Crystal record: KNi2Sb2P2 (Immm)

The starting structure is that of BaNi2P4 (Immm), with Ba replaced by K and half of the P replaced by Sb in one ordered arrangement.

VASP relaxed the cell in r2SCAN, with PBE PAW potentials (P, K_sv, Ni, Sb), a 450 eV cutoff, Gaussian smearing of 0.1 eV. A copy was also relaxed with PBEsol (VASP) and the machine-learned potential MACE-MPA-0.

Computing times, on virtual CPUs of a shared Intel Xeon server
Method | k-points | One run
r2SCAN (VASP) | 7×7×7 | 3.1 min on 4 CPUs
PBEsol (VASP) | 7×7×7 | 1.9 min on 1 CPU
MACE-MPA-0 | n/a | under 1 s on 1 CPU
One run is the wall time to compute the 7-atom cell from scratch, at fixed geometry with those k-points, plus any analysis of its bands, orbitals and charges, which differs between methods.

The properties listed below are for a state with no moment on Ni. The formation energy's elemental references include orthorhombic P. The density of states is a broadened average over interpolated bands, and can be 20% or more from the value at the Fermi level itself.

Orthorhombic, Immm (No. 71), with a = 6.297 Å, b = 6.876 Å, c = 7.218 Å
P 4j (0, 1/2, 0.244)
K 2a (0, 0, 0)
Ni 4f (0.195, 1/2, 0)
Sb 4h (0, 0.235, 1/2)

Property | r2SCAN | PBEsol | MACE-MPA-0
Formation energy (eV/atom) | −0.296 | −0.256 | −0.250
Volume per atom (Å³) | 22.32 | 22.07 | 22.96
Bulk modulus (GPa) | n/a | 71 | 44
Density of states at E_F (states/eV per atom) | 0.41 | 0.42 | n/a
Shear modulus (GPa) | n/a | 24 | 15
Debye temperature from elasticity (K) | n/a | 265 | 211
Highest phonon at Γ (cm⁻¹) | n/a | 427 | 313

It has no band gap in r2SCAN.

At 0 K, PBEsol finds no imaginary vibration at the zone centre.